Relaxed structures: ZrCu2Ga

Films of ZrCu2Ga with (110) faces were cut to different thicknesses. Each has the bulk's composition, and bare surfaces. The in-plane lattice was held at the bulk's, and all atoms relaxed.

ZrCu2Ga (Fm-3m), relaxed in r2SCAN+SOC:
{"group": "Fm-3m", "cell": {"a": 6.18}, "sites": [["Cu", "8c", 0.25, 0.25, 0.25], ["Ga", "4b", 0, 0, 0.5], ["Zr", "4a", 0, 0, 0]]}

The (110) surface of ZrCu2Ga (Fm-3m), 4.3 Å film, relaxed in r2SCAN:
8
Lattice="4.37 0 0 0 6.1801 0 0 0 15.173" pbc="T T F"
Cu 0 1.687 6.16
Cu 0 4.493 6.16
Ga 2.185 0 6.403
Zr 2.185 3.09 6.994
Zr 0 0 8.18
Ga 0 3.09 8.77
Cu 2.185 1.403 9.013
Cu 2.185 4.777 9.013

The (110) surface of ZrCu2Ga (Fm-3m), 4.3 Å film, relaxed in PBEsol:
8
Lattice="4.3457 0 0 0 6.1457 0 0 0 15.173" pbc="T T F"
Cu 0 1.689 6.175
Cu 0 4.457 6.175
Ga 2.173 0 6.413
Zr 2.173 3.073 6.996
Zr 0 0 8.177
Ga 0 3.073 8.76
Cu 2.173 1.384 8.999
Cu 2.173 4.761 8.999

The (110) surface of ZrCu2Ga (Fm-3m), 4.3 Å film, relaxed in r2SCAN+SOC:
8
Lattice="4.3699 0 0 0 6.1799 0 0 0 15.173" pbc="T T F"
Cu 0 1.687 6.16
Cu 0 4.493 6.16
Ga 2.185 0 6.403
Zr 2.185 3.09 6.993
Zr 0 0 8.18
Ga 0 3.09 8.77
Cu 2.185 1.403 9.013
Cu 2.185 4.777 9.013

The (110) surface of ZrCu2Ga (Fm-3m), 6.5 Å film, relaxed in r2SCAN:
12
Lattice="4.37 0 0 0 6.1801 0 0 0 17.3461" pbc="T T F"
Cu 0 1.478 6.434
Cu 0 4.702 6.434
Ga 2.185 0 6.541
Zr 2.185 3.09 6.508
Zr 0 0 8.673
Cu 2.185 1.584 8.673
Ga 0 3.09 8.673
Cu 2.185 4.596 8.673
Ga 2.185 0 10.805
Zr 2.185 3.09 10.838
Cu 0 1.478 10.912
Cu 0 4.702 10.912

The (110) surface of ZrCu2Ga (Fm-3m), 6.5 Å film, relaxed in PBEsol:
12
Lattice="4.3457 0 0 0 6.1457 0 0 0 17.3461" pbc="T T F"
Ga 2.173 0 6.548
Cu 0 1.472 6.451
Zr 2.173 3.073 6.527
Cu 0 4.674 6.451
Zr 0 0 8.673
Cu 2.173 1.572 8.673
Ga 0 3.073 8.673
Cu 2.173 4.574 8.673
Ga 2.173 0 10.798
Zr 2.173 3.073 10.819
Cu 0 1.472 10.895
Cu 0 4.674 10.895

The (110) surface of ZrCu2Ga (Fm-3m), 6.5 Å film, relaxed in r2SCAN+SOC:
12
Lattice="4.3699 0 0 0 6.1799 0 0 0 17.3461" pbc="T T F"
Cu 0 1.478 6.434
Cu 0 4.702 6.434
Ga 2.185 0 6.541
Zr 2.185 3.09 6.508
Zr 0 0 8.673
Cu 2.185 1.585 8.673
Ga 0 3.09 8.673
Cu 2.185 4.595 8.673
Ga 2.185 0 10.805
Zr 2.185 3.09 10.838
Cu 0 1.478 10.912
Cu 0 4.702 10.912

The (110) surface of ZrCu2Ga (Fm-3m), 8.7 Å film, relaxed in r2SCAN:
16
Lattice="4.37 0 0 0 6.1801 0 0 0 19.5191" pbc="T T F"
Cu 0 1.483 6.374
Cu 0 4.697 6.374
Ga 2.185 0 6.505
Zr 2.185 3.09 6.499
Zr 0 0 8.614
Cu 2.185 1.582 8.701
Ga 0 3.09 8.651
Cu 2.185 4.598 8.701
Cu 0 1.508 10.818
Cu 0 4.672 10.818
Ga 2.185 0 10.868
Zr 2.185 3.09 10.905
Zr 0 0 13.02
Ga 0 3.09 13.015
Cu 2.185 1.607 13.145
Cu 2.185 4.573 13.145

The (110) surface of ZrCu2Ga (Fm-3m), 8.7 Å film, relaxed in PBEsol:
16
Lattice="4.3457 0 0 0 6.1457 0 0 0 19.5191" pbc="T T F"
Cu 0 1.477 6.396
Cu 0 4.669 6.396
Ga 2.173 0 6.516
Zr 2.173 3.073 6.53
Zr 0 0 8.617
Cu 2.173 1.57 8.714
Ga 0 3.073 8.653
Cu 2.173 4.576 8.714
Cu 0 1.503 10.805
Cu 0 4.643 10.805
Ga 2.173 0 10.866
Zr 2.173 3.073 10.902
Zr 0 0 12.99
Ga 0 3.073 13.003
Cu 2.173 1.596 13.123
Cu 2.173 4.55 13.123

The (110) surface of ZrCu2Ga (Fm-3m), 8.7 Å film, relaxed in r2SCAN+SOC:
16
Lattice="4.3699 0 0 0 6.1799 0 0 0 19.5191" pbc="T T F"
Cu 0 1.483 6.372
Cu 0 4.697 6.372
Ga 2.185 0 6.505
Zr 2.185 3.09 6.501
Zr 0 0 8.611
Cu 2.185 1.583 8.703
Ga 0 3.09 8.652
Cu 2.185 4.597 8.703
Cu 0 1.507 10.816
Cu 0 4.673 10.816
Ga 2.185 0 10.867
Zr 2.185 3.09 10.908
Zr 0 0 13.019
Ga 0 3.09 13.014
Cu 2.185 1.607 13.147
Cu 2.185 4.573 13.147
